Monoclinic Tl5HF4 from first principles

This crystal was derived from Cs5HF4 (C2/m) by replacing Cs by Tl.

We optimised the atoms and lattice with plane-wave r2SCAN in VASP, keeping the symmetry. We then ran the hybrid HSE06 (VASP) on the result. For comparison we relaxed it with PBEsol (Quantum ESPRESSO) and the machine-learned potential PET-MAD-S 1.6.

Computing times, on virtual CPUs of a shared Intel Xeon server
Method | k-points | One run
r2SCAN (VASP) | 6×6×6 | not given
r2SCAN (GPAW) | 6×6×6 | 20 min on 8 CPUs
PBEsol (Quantum ESPRESSO) | 6×6×6 | not given
TASK (GPAW) | 6×6×6 | 15 min on 8 CPUs
HSE06 (VASP) | 4×4×4 | not given
PET-MAD-S 1.6 | n/a | under 1 s on 1 CPU
One run is the wall time to compute the 10-atom cell from scratch, at fixed geometry with those k-points, plus any analysis of its bands, orbitals and charges, which differs between methods.

A machine-learned potential finds that this structure, once disturbed, distorts and gains at least 42 meV per atom. Spin-orbit coupling is left out of the properties listed below, though the crystal holds Tl.

data_Tl5HF4
_symmetry_space_group_name_H-M 'C2/m'
_symmetry_Int_Tables_number 12
_cell_length_a 12.941
_cell_length_b 3.91
_cell_length_c 9.582
_cell_angle_alpha 90
_cell_angle_beta 119.61
_cell_angle_gamma 90
loop_
_atom_site_label
_atom_site_fract_x
_atom_site_fract_y
_atom_site_fract_z
H1 0 0 0.5
F1 0.2004 0 0.3048
F2 0.4017 0 0.107
Tl1 0 0 0
Tl2 0.1962 0 0.7939
Tl3 0.401 0 0.5979

Property | r2SCAN | HSE06 | PBEsol | PET-MAD-S 1.6
Band gap (eV) | 1.19 | 1.48 | 0.69 | n/a
Formation energy (eV/atom) | −1.389 | n/a | −1.215 | −1.398
Volume per atom (Å³) | 21.08 | n/a | 20.37 | 21.07
Bulk modulus (GPa) | n/a | n/a | n/a | 32
Harmonic-mean hole mass (m_e) | 0.42 | n/a | 0.37 | n/a

In r2SCAN the gap is indirect; the valence edge is mainly Tl s, H s and F p; the conduction edge is mainly Tl p. TASK in the program GPAW disagrees on the band gap, giving 2.16 eV.

At 0 K, PET-MAD-S 1.6 finds it unstable, with imaginary vibration at the zone centre (down to 64i cm⁻¹).